Relaxed structures: HfTi6N7

A uniaxial stress strained HfTi6N7 along [001]. Positive strain is tensile. Indices refer to the conventional cell of the ordered crystal (C2/m). On the cubic axes of the simpler crystal in which Ti and Hf aren't told apart, [001] is of the type <111>. The atoms and the rest of the lattice relaxed, so that the only stress is the imposed one.

HfTi6N7 (C2/m), relaxed in PBE (VASP):
{"group": "C2/m", "cell": {"a": 13.283, "b": 3.038, "c": 7.448, "beta": 112.16}, "sites": [["Hf", "2c", 0, 0, 0.5], ["N", "2a", 0, 0, 0], ["N", "4i", 0.0738, 0.5, 0.7225], ["N", "4i", 0.1444, 0, 0.4275], ["N", "4i", 0.2156, 0.5, 0.1432], ["Ti", "4i", 0.0735, 0.5, 0.2076], ["Ti", "4i", 0.1441, 0, 0.9337], ["Ti", "4i", 0.2197, 0.5, 0.6457]]}

HfTi6N7 (C2/m), -0.8% uniaxial strain along [001], relaxed in r2SCAN (VASP):
{"group": "C2/m", "cell": {"a": 13.256, "b": 3.035, "c": 7.369, "beta": 111.96}, "sites": [["Hf", "2c", 0, 0, 0.5], ["N", "2a", 0, 0, 0], ["N", "4i", 0.0736, 0.5, 0.7215], ["N", "4i", 0.1442, 0, 0.4277], ["N", "4i", 0.2157, 0.5, 0.1432], ["Ti", "4i", 0.0736, 0.5, 0.2077], ["Ti", "4i", 0.1441, 0, 0.9338], ["Ti", "4i", 0.2196, 0.5, 0.6457]]}

HfTi6N7 (C2/m), -0.8% uniaxial strain along [001], relaxed in PBE (VASP):
{"group": "C2/m", "cell": {"a": 13.291, "b": 3.044, "c": 7.389, "beta": 111.95}, "sites": [["Hf", "2c", 0, 0, 0.5], ["N", "2a", 0, 0, 0], ["N", "4i", 0.0739, 0.5, 0.7224], ["N", "4i", 0.1445, 0, 0.4274], ["N", "4i", 0.2157, 0.5, 0.1433], ["Ti", "4i", 0.0736, 0.5, 0.2076], ["Ti", "4i", 0.1442, 0, 0.9339], ["Ti", "4i", 0.2195, 0.5, 0.6457]]}

HfTi6N7 (C2/m), -1.6% uniaxial strain along [001], relaxed in r2SCAN (VASP):
{"group": "C2/m", "cell": {"a": 13.264, "b": 3.042, "c": 7.31, "beta": 111.74}, "sites": [["Hf", "2c", 0, 0, 0.5], ["N", "2a", 0, 0, 0], ["N", "4i", 0.0736, 0.5, 0.7215], ["N", "4i", 0.1443, 0, 0.4276], ["N", "4i", 0.2158, 0.5, 0.1433], ["Ti", "4i", 0.0736, 0.5, 0.2076], ["Ti", "4i", 0.1442, 0, 0.934], ["Ti", "4i", 0.2193, 0.5, 0.6457]]}

HfTi6N7 (C2/m), -1.6% uniaxial strain along [001], relaxed in PBE (VASP):
{"group": "C2/m", "cell": {"a": 13.3, "b": 3.05, "c": 7.329, "beta": 111.73}, "sites": [["Hf", "2c", 0, 0, 0.5], ["N", "2a", 0, 0, 0], ["N", "4i", 0.0739, 0.5, 0.7224], ["N", "4i", 0.1446, 0, 0.4274], ["N", "4i", 0.2158, 0.5, 0.1434], ["Ti", "4i", 0.0736, 0.5, 0.2075], ["Ti", "4i", 0.1443, 0, 0.9341], ["Ti", "4i", 0.2192, 0.5, 0.6456]]}

HfTi6N7 (C2/m), -2.4% uniaxial strain along [001], relaxed in r2SCAN (VASP):
{"group": "C2/m", "cell": {"a": 13.274, "b": 3.048, "c": 7.25, "beta": 111.53}, "sites": [["Hf", "2c", 0, 0, 0.5], ["N", "2a", 0, 0, 0], ["N", "4i", 0.0736, 0.5, 0.7215], ["N", "4i", 0.1444, 0, 0.4276], ["N", "4i", 0.2159, 0.5, 0.1434], ["Ti", "4i", 0.0736, 0.5, 0.2075], ["Ti", "4i", 0.1443, 0, 0.9342], ["Ti", "4i", 0.2191, 0.5, 0.6456]]}

HfTi6N7 (C2/m), -2.4% uniaxial strain along [001], relaxed in PBE (VASP):
{"group": "C2/m", "cell": {"a": 13.31, "b": 3.057, "c": 7.27, "beta": 111.52}, "sites": [["Hf", "2c", 0, 0, 0.5], ["N", "2a", 0, 0, 0], ["N", "4i", 0.0739, 0.5, 0.7224], ["N", "4i", 0.1446, 0, 0.4274], ["N", "4i", 0.2159, 0.5, 0.1435], ["Ti", "4i", 0.0736, 0.5, 0.2075], ["Ti", "4i", 0.1444, 0, 0.9343], ["Ti", "4i", 0.219, 0.5, 0.6456]]}

HfTi6N7 (C2/m), -2.4% uniaxial strain along [001], other dimensions held, relaxed in r2SCAN (VASP):
{"group": "C2/m", "cell": {"a": 13.205, "b": 3.03, "c": 7.25, "beta": 111.68}, "sites": [["Hf", "2c", 0, 0, 0.5], ["N", "2a", 0, 0, 0], ["N", "4i", 0.0738, 0.5, 0.722], ["N", "4i", 0.1444, 0, 0.4276], ["N", "4i", 0.2159, 0.5, 0.1434], ["Ti", "4i", 0.0736, 0.5, 0.2079], ["Ti", "4i", 0.1442, 0, 0.9342], ["Ti", "4i", 0.2189, 0.5, 0.6455]]}

HfTi6N7 (C2/m), -2.4% uniaxial strain along [001], other dimensions held, relaxed in PBE (VASP):
{"group": "C2/m", "cell": {"a": 13.238, "b": 3.038, "c": 7.27, "beta": 111.68}, "sites": [["Hf", "2c", 0, 0, 0.5], ["N", "2a", 0, 0, 0], ["N", "4i", 0.074, 0.5, 0.7229], ["N", "4i", 0.1447, 0, 0.4274], ["N", "4i", 0.2159, 0.5, 0.1436], ["Ti", "4i", 0.0736, 0.5, 0.2078], ["Ti", "4i", 0.1443, 0, 0.9343], ["Ti", "4i", 0.2188, 0.5, 0.6454]]}
